Monoclinic Rh3Co3Ru2 from first principles

This crystal was built from Rh3Co5 (P2/m; itself made from Co by substitution) by replacing 40% of the Co by Ru in an ordered pattern.

We optimised the atoms and lattice with plane-wave r2SCAN in VASP, keeping the symmetry. For comparison we relaxed it with PBEsol (VASP) and the machine-learned potential SevenNet-0.

Computing times, on virtual CPUs of a shared Intel Xeon server
Method | k-points | One run
r2SCAN (VASP) | 9×14×5 | not given
r2SCAN (GPAW) | 9×14×5 | 46 min on 8 CPUs
PBEsol (VASP) | 9×14×5 | not given
SevenNet-0 | n/a | under 1 s on 1 CPU
PBEsol+DMFT (w2dynamics) | 14×8×4 | not given
One run is the wall time to compute the 8-atom cell from scratch, at fixed geometry with those k-points, plus any analysis of its bands, orbitals and charges, which differs between methods. DMFT's k-points and times are for primitive cells, which can have fewer atoms, and one run covers its bands and all the iterations of its loop.

r2SCAN tends to overstate a metal's moments. The density of states is a broadened average over interpolated bands, and can be 20% or more from the value at the Fermi level itself. The spins were started parallel, and another order may lie lower.

data_Rh3Co3Ru2
_symmetry_space_group_name_H-M 'P2/m'
_symmetry_Int_Tables_number 10
_cell_length_a 4.546
_cell_length_b 2.658
_cell_length_c 8.77
_cell_angle_alpha 90
_cell_angle_beta 101.43
_cell_angle_gamma 90
loop_
_atom_site_label
_atom_site_fract_x
_atom_site_fract_y
_atom_site_fract_z
Ru1 0 0 0
Co1 0.2483 0.5 0.2475
Ru2 0.5 0 0.5
Co2 0.5 0.5 0
Rh1 0.7399 0 0.245
Rh2 0 0.5 0.5

At 0 K, SevenNet-0 finds no imaginary vibration in a supercell of 64 atoms. In r2SCAN it is unstable against its elements.

Formation energy (eV/atom): r2SCAN gives 0.146, PBEsol gives 0.124, SevenNet-0 gives 0.097
Spin moment per atom (μB): r2SCAN gives 1.19, PBEsol gives 0.39
Volume per atom (Å³): r2SCAN gives 12.98, PBEsol gives 12.28, SevenNet-0 gives 12.90
Bulk modulus (GPa): SevenNet-0 gives 244
Density of states within 0.4 eV of E_F (states/eV per atom): r2SCAN gives 1.22, PBEsol gives 1.42

It has no band gap in r2SCAN, and the states at the Fermi level are mainly Co d, Rh d and Ru d. Dynamical mean-field theory (PBEsol+DMFT in w2dynamics; U = 7.3 eV and J = 0.88 eV on Co d; U = 4.5 eV and J = 0.67 eV on Rh d; U = 4.7 eV and J = 0.62 eV on Ru d) describes the paramagnet at 600 K. Such results depend on U and J. The paramagnet is a Fermi liquid. It has a mass enhancement of 1.8 and unscreened d moments of up to 0.7 μB.